Relaxed structures: KTlTeCl6

The K and Tl atoms of KTlTeCl6 were arranged in different patterns on the sites that they share. All patterns used one cell of 18 atoms with 4 of these sites, and the atoms and the lattice relaxed.

KTlTeCl6 (I-4m2), relaxed in LDA (VASP):
{"group": "I-4m2", "cell": {"a": 6.905, "c": 9.76}, "sites": [["Cl", "4e", 0, 0, 0.2579], ["Cl", "8g", 0.2423, 0.2423, 0.5], ["K", "2d", 0, 0.5, 0.75], ["Te", "2a", 0, 0, 0], ["Tl", "2c", 0, 0.5, 0.25]]}
